Relaxed structures: Sc2C

The amount of Ag in Sc2C was varied, by putting it in place of one Sc atom in cells of 27, 12 and 6 atoms. In each cell the atoms and the lattice relaxed.

Ag substituting for Sc in Sc2C (P-3m1), 5.56% Ag, relaxed in r2SCAN (our DFT code):
{"group": "R3m", "cell": {"a": 9.948, "c": 16.822}, "sites": [["Ag", "3a", 0, 0, 0.19], ["C", "9b", 0.2167, 0.4335, 0.775], ["C", "9b", 0.2215, 0.4431, 0.4454], ["C", "9b", 0.222, 0.444, 0.109], ["Sc", "3a", 0, 0, 0.5168], ["Sc", "3a", 0, 0, 0.8515], ["Sc", "9b", 0.1084, 0.2167, 0.0416], ["Sc", "9b", 0.1097, 0.5549, 0.0369], ["Sc", "9b", 0.11, 0.2201, 0.7047], ["Sc", "18c", 0.0037, 0.3364, 0.8506]]}

Ag substituting for Sc in Sc2C (P-3m1), 5.56% Ag, relaxed in PBEsol (our DFT code):
{"group": "R3m", "cell": {"a": 9.842, "c": 16.678}, "sites": [["Ag", "3a", 0, 0, 0.8524], ["C", "9b", 0.2173, 0.4346, 0.4424], ["C", "9b", 0.2214, 0.4428, 0.1122], ["C", "9b", 0.2218, 0.4437, 0.7755], ["Sc", "3a", 0, 0, 0.1839], ["Sc", "3a", 0, 0, 0.5184], ["Sc", "9b", 0.1087, 0.2175, 0.7078], ["Sc", "9b", 0.11, 0.555, 0.7034], ["Sc", "9b", 0.1102, 0.2205, 0.3717], ["Sc", "18c", 0, 0.3305, 0.8511]]}

Ag substituting for Sc in Sc2C (P-3m1), 5.56% Ag, relaxed in r2SCAN+SOC (our DFT code):
{"group": "R3m", "cell": {"a": 9.948, "c": 16.819}, "sites": [["Ag", "3a", 0, 0, 0.8566], ["C", "9b", 0.2167, 0.4335, 0.4417], ["C", "9b", 0.2215, 0.4431, 0.1121], ["C", "9b", 0.222, 0.444, 0.7757], ["Sc", "3a", 0, 0, 0.1835], ["Sc", "3a", 0, 0, 0.5182], ["Sc", "9b", 0.1084, 0.2167, 0.7083], ["Sc", "9b", 0.1097, 0.5549, 0.7036], ["Sc", "9b", 0.11, 0.2201, 0.3714], ["Sc", "18c", 0.0036, 0.3364, 0.5173]]}

Ag substituting for Sc in Sc2C (P-3m1), 5.56% Ag, relaxed in HSE06 (our DFT code):
{"group": "R3m", "cell": {"a": 9.944, "c": 16.818}, "sites": [["Ag", "3a", 0, 0, 0.1891], ["C", "9b", 0.2165, 0.4329, 0.7746], ["C", "9b", 0.2217, 0.4433, 0.4455], ["C", "9b", 0.2221, 0.4442, 0.1091], ["Sc", "3a", 0, 0, 0.5168], ["Sc", "3a", 0, 0, 0.8516], ["Sc", "9b", 0.1085, 0.217, 0.0417], ["Sc", "9b", 0.1092, 0.5546, 0.0374], ["Sc", "9b", 0.1101, 0.2202, 0.7049], ["Sc", "18c", 0.0041, 0.3363, 0.8504]]}

Ag substituting for Sc in Sc2C (P-3m1), 12.5% Ag, relaxed in r2SCAN (our DFT code):
12
Lattice="-1.5049 2.9426 5.5464 1.7959 -2.7746 5.5464 6.6199 0.0106 0.1737" pbc="T T T"
Sc 3.477 -1.829 4.417
Sc 6.807 -1.787 4.411
Sc 1.804 1.067 4.417
Sc 5.162 1.075 4.577
C 5.176 -2.729 5.568
C 3.45 0.086 5.635
C 8.351 -2.716 5.659
C 6.774 0.015 5.659
Sc 1.753 -0.893 6.797
Sc 5.092 -0.91 6.876
Ag 0.131 1.981 6.881
Sc 3.409 2.006 6.876

Ag substituting for Sc in Sc2C (P-3m1), 12.5% Ag, relaxed in PBEsol (our DFT code):
12
Lattice="-1.511 2.8953 5.4778 1.7519 -2.7562 5.4778 6.5455 0.0114 0.1435" pbc="T T T"
Sc 3.409 -1.816 4.335
Sc 6.699 -1.784 4.336
Sc 1.763 1.034 4.335
Sc 5.071 1.044 4.48
C 5.086 -2.715 5.493
C 8.238 -2.7 5.574
C 6.675 0.007 5.574
C 3.388 0.072 5.556
Sc 1.719 -0.891 6.73
Ag 0.11 1.947 6.737
Sc 5.013 -0.905 6.794
Sc 3.354 1.968 6.794

Ag substituting for Sc in Sc2C (P-3m1), 12.5% Ag, relaxed in r2SCAN+SOC (our DFT code):
12
Lattice="-1.5046 2.9426 5.5455 1.7961 -2.7743 5.5455 6.6196 0.0106 0.1739" pbc="T T T"
Sc 3.477 -1.829 4.416
Sc 6.807 -1.787 4.41
Sc 1.805 1.067 4.416
Sc 5.162 1.074 4.576
C 5.176 -2.729 5.567
C 3.45 0.086 5.635
C 8.351 -2.716 5.658
C 6.774 0.015 5.658
Sc 1.753 -0.893 6.796
Sc 5.092 -0.91 6.875
Ag 0.131 1.981 6.879
Sc 3.409 2.006 6.875

Ag substituting for Sc in Sc2C (P-3m1), 12.5% Ag, relaxed in HSE06 (our DFT code):
12
Lattice="-1.479 2.9582 5.5638 1.8224 -2.76 5.5638 6.6206 0.0103 0.2055" pbc="T T T"
Sc 3.509 -1.815 4.458
Sc 6.842 -1.768 4.466
Sc 1.833 1.087 4.458
Sc 5.191 1.091 4.625
C 5.208 -2.711 5.601
C 8.376 -2.702 5.704
C 6.8 0.027 5.704
C 3.476 0.101 5.667
Sc 1.771 -0.883 6.815
Sc 5.118 -0.9 6.908
Ag 0.152 1.994 6.892
Sc 3.43 2.023 6.908

Ag substituting for Sc in Sc2C (P-3m1), 25% Ag, relaxed in r2SCAN (our DFT code):
6
Lattice="1.7212 -2.9812 0 1.7212 2.9812 0 0 0 10.0941" pbc="T T T"
C 0 0 0.106
Ag 1.721 -0.994 1.39
Sc 1.721 0.994 3.578
C 0 0 4.863
Sc 1.721 -0.994 5.95
Sc 1.721 0.994 9.349

Ag substituting for Sc in Sc2C (P-3m1), 25% Ag, relaxed in PBEsol (our DFT code):
6
Lattice="1.6962 -2.9379 0 1.6962 2.9379 0 0 0 10.0023" pbc="T T T"
C 0 0 0.115
Ag 1.696 -0.979 1.343
Sc 1.696 0.979 3.568
C 0 0 4.821
Sc 1.696 -0.979 5.937
Sc 1.696 0.979 9.222

Ag substituting for Sc in Sc2C (P-3m1), 25% Ag, relaxed in LDA (GPAW):
6
Lattice="1.6758 -2.9026 0 1.6758 2.9026 0 0 0 9.8739" pbc="T T T"
C 0 0 0.119
Ag 1.676 -0.968 1.322
Sc 1.676 0.968 3.52
C 0 0 4.762
Sc 1.676 -0.968 5.877
Sc 1.676 0.968 9.086

Ag substituting for Sc in Sc2C (P-3m1), 25% Ag, relaxed in r2SCAN+SOC (our DFT code):
6
Lattice="1.721 -2.9809 0 1.721 2.9809 0 0 0 10.092" pbc="T T T"
C 0 0 0.108
Ag 1.721 -0.994 1.389
Sc 1.721 0.994 3.576
C 0 0 4.862
Sc 1.721 -0.994 5.948
Sc 1.721 0.994 9.347

Ag substituting for Sc in Sc2C (P-3m1), 25% Ag, relaxed in HSE06 (our DFT code):
6
Lattice="1.7258 -2.9892 0 1.7258 2.9892 0 0 0 10.1047" pbc="T T T"
C 0 0 0.102
Ag 1.726 -0.996 1.391
Sc 1.726 0.996 3.584
C 0 0 4.867
Sc 1.726 -0.996 5.931
Sc 1.726 0.996 9.386
